Computed properties of RuPd2NiSi4 (Pm)

RuPd2NiSi4 was built from IrPd2NiSi4 (Pm; itself made from NiSi by substitution) by replacing Ir by Ru.

Method
Quantum ESPRESSO relaxed the cell in PBEsol, with GBRV 1.5 ultrasoft PBEsol pseudopotentials, cutoffs of 45 Ry for the orbitals and 360 Ry for the density, and Gaussian smearing of 0.1 eV. A copy was also relaxed with the machine-learned potential PET-OMat-S.

Computing times, on virtual CPUs of a shared server
Method | k-points | One run
PBEsol (Quantum ESPRESSO) | 7×10×6 | 2.2 min on 8 CPUs
revTPSS (VASP) | 7×10×6 | not given
PET-OMat-S | n/a | under 1 s on 1 CPU
One run is the wall time to compute the 8-atom cell from scratch, at fixed geometry with those k-points, plus any analysis of its bands, orbitals and charges, which differs between methods.

The density of states is a broadened average over interpolated bands, and can be 20% or more from the value at the Fermi level itself. The properties listed below are for a state with no moment on Ni.

Structure
data_RuPd2NiSi4
_symmetry_space_group_name_H-M 'Pm'
_symmetry_Int_Tables_number 6
_cell_length_a 5.607
_cell_length_b 3.116
_cell_length_c 6.175
_cell_angle_alpha 90
_cell_angle_beta 90.48
_cell_angle_gamma 90
loop_
_atom_site_label
_atom_site_fract_x
_atom_site_fract_y
_atom_site_fract_z
Si1 0.8021 0.5 0.4347
Si2 0.1951 0 0.5582
Si3 0.3336 0.5 0.0676
Si4 0.6695 0 0.944
Ni1 0.504 0 0.3008
Pd1 0.0039 0 0.1987
Pd2 0.9964 0.5 0.8085
Ru1 0.4952 0.5 0.6875

Stability
At 0 K, PET-OMat-S finds no imaginary vibration in a supercell of 16 atoms.

Properties
Property | PBEsol | PET-OMat-S
Formation energy (eV/atom) | −0.635 | −0.540
Volume per atom (Å³) | 13.48 | 13.92
Bulk modulus (GPa) | n/a | 164
Density of states at E_F (states/eV per atom) | 0.26 | n/a

It has no band gap in PBEsol.